Trigonal Na2Mn6AgO12 from first principles

The starting structure is that of NaLi2Ru6O12 (P-3), with Ru replaced by Mn, Na replaced by Ag, and Li replaced by Na.

Method
VASP relaxed the atoms and the lattice in PBE+U, with PBE PAW potentials (O, Na_pv, Mn_pv, Ag), a 520 eV cutoff, Gaussian smearing of 0.05 eV, U = 3.9 eV on Mn d and 3×3×8 k-points along the computed cell's own vectors. r2SCAN was run once at that geometry, with no U, from the same starting spins. The spins are collinear and spin–orbit coupling is left out, so no moment has an orbital part. An atom's moment is the part within a sphere round it, so the atoms' moments needn't add up to the cell's. In a test, such moments on V to Ni lay typically 0.2 to 0.4 μB from measured ordered moments. In a test, a search of spin orders like the one below ended with antiparallel spins for three in four known antiferromagnets, and with parallel ones for seven in eight ferromagnets.

Computing times, on virtual CPUs of a shared server
Method | k-points | Work | Runs | Total CPU time
PBE+U (VASP) | 3×3×8 | 1 cell of 21 atoms, relaxed | 5 | 2.4 h
r2SCAN (VASP) | 3×3×8 | 1 cell of 21 atoms, fixed geometry | 1 | 36 min
A total includes any relaxation, mostly from another method's geometry, and further runs for band edges, spin states, other properties or references, whose cells and meshes can differ.

A machine-learned potential finds that the relaxed structure, once disturbed, distorts and gains about 15 meV per atom or more. In a metal, r2SCAN tends to overstate moments. The PBE+U formation energy is against the pure elements, each relaxed by the same method but with no U on Mn. It includes the fitted corrections of Wang et al. (2021) that the Materials Project uses: −0.687 eV for each O and −1.668 eV for each Mn. In a test on known compounds, such values lay typically 0.05 eV per atom from measured enthalpies, and over 0.18 in one case of ten. It doesn't show whether the crystal is stable against other compounds.

Structure
The crystal is trigonal (P-3). Its 21-atom cell in POSCAR format:
Na2Mn6AgO12
1.0
9.3893 0 0
-4.6947 8.1314 0
0 0 2.9476
O Na Mn Ag
12 2 6 1
Direct
0.5146 0.3962 0.2506
0.3962 0.8816 0.7494
0.4854 0.6038 0.7494
0.1184 0.5146 0.7494
0.8816 0.4854 0.2506
0.1034 0.7975 0.2448
0.3059 0.1034 0.7552
0.6038 0.1184 0.2506
0.2025 0.3059 0.2448
0.8966 0.2025 0.7552
0.7975 0.6941 0.7552
0.6941 0.8966 0.2448
0.6667 0.3333 0.7514
0.3333 0.6667 0.2486
0.3564 0.3443 0.7471
0.6557 0.0122 0.7471
0.3443 0.9878 0.2529
0.9878 0.6436 0.7471
0.0122 0.3564 0.2529
0.6436 0.6557 0.2529
0 0 0

Spin moments in μB, in the same order of atoms:
PBE+U: −0.14 −0.14 −0.14 −0.14 −0.14 −0.13 −0.13 −0.14 −0.13 −0.13 −0.13 −0.13 0.00 0.00 3.71 3.71 3.71 3.71 3.71 3.71 0.00
r2SCAN: −0.04 −0.04 −0.04 −0.04 −0.04 −0.03 −0.03 −0.04 −0.03 −0.03 −0.03 −0.03 0.00 0.00 3.48 3.48 3.48 3.48 3.48 3.48 0.02

Results
Property | Method and value
Net spin moment of the 21-atom cell | PBE+U gives 21.00 μB, r2SCAN gives 21.00 μB
Formation energy | PBE+U gives −1.813 eV/atom
Volume | PBE+U gives 10.72 Å³ per atom

In PBE+U the state given has parallel spins, and no gap or one of under 0.1 eV. Its spins started with sizes of 5 μB on Mn. The crystal was first relaxed from a start with parallel spins, and two other patterns of signs were then tried at that geometry. The first state is the one given. The nearest other had antiparallel spins that don't cancel, with a net moment of 6.96 μB for this cell, and lay 55 meV per atom of Mn above it. An order that wasn't tried may lie lower. The relaxation kept the symmetry of the atoms and their starting spins. Any distortions of under 0.02 Å were then averaged out.